Computed properties of MgSc3Pt2 (P4/mmm)

This crystal was built from MgSc3Pd2 (P4/mmm) by replacing Pd by Pt.

We optimised the atoms and lattice with plane-wave r2SCAN in our DFT code, keeping the symmetry. For comparison we relaxed it with the hybrid HSE06 (our DFT code), PBEsol (our DFT code) and the machine-learned potential PET-MAD-S 1.6.

Computing times, on virtual CPUs of a shared AMD EPYC server
Method | k-points | One run
r2SCAN (our DFT code) | 11×11×4 | 48 s on 1 CPU
r2SCAN (VASP) | 11×11×4 | not given
PBEsol (our DFT code) | 11×11×4 | 29 s on 1 CPU
r2SCAN+SOC (our DFT code) | 11×11×4 | 58 s on 2 CPUs
MS1 (VASP) | 11×11×4 | not given
HISS (our DFT code) | 9×9×3 | 33 s on 4 CPUs
HSE06 (our DFT code) | 9×9×3 | 46 s on 4 CPUs
PET-MAD-S 1.6 | n/a | under 1 s on 1 CPU
One run is the wall time to compute the 6-atom cell from scratch, at fixed geometry with those k-points, plus any analysis of its bands, orbitals and charges, which differs between methods.

HSE06 tends to make a metal's bands too wide and its moments too large, so a GGA is often nearer to measurement. The density of states is a broadened average over interpolated bands, and can be 20% or more from the value at the Fermi level itself.

The crystal is tetragonal (P4/mmm). Its primitive cell in POSCAR format:
MgSc3Pt2
1.0
3.3905 0 0
0 3.3905 0
0 0 10.0382
Mg Sc Pt
1 3 2
Direct
0.5 0.5 0.5
0 0 0
0 0 0.3076
0 0 0.6924
0.5 0.5 0.1594
0.5 0.5 0.8406

At 0 K, r2SCAN finds no imaginary vibration at the zone centre.

Property | Method and value
Formation energy (eV/atom) | r2SCAN gives −0.925, HSE06 gives −0.985, PBEsol gives −0.839, PET-MAD-S 1.6 gives −0.920
Volume per atom (Å³) | r2SCAN gives 19.23, HSE06 gives 19.27, PBEsol gives 18.76, PET-MAD-S 1.6 gives 19.25
Bulk modulus (GPa) | HSE06 gives 90, PBEsol gives 91, PET-MAD-S 1.6 gives 83
Density of states at E_F (states/eV per atom) | r2SCAN gives 0.61, HSE06 gives 0.39, PBEsol gives 0.75
Shear modulus (GPa) | HSE06 gives 51, PBEsol gives 44, PET-MAD-S 1.6 gives 35
Debye temperature from elasticity (K) | HSE06 gives 313, PBEsol gives 290, PET-MAD-S 1.6 gives 263
Highest phonon at Γ (cm⁻¹) | r2SCAN gives 305, PBEsol gives 302, PET-MAD-S 1.6 gives 286

It has no band gap in r2SCAN. It has none in HISS or HSE06 either.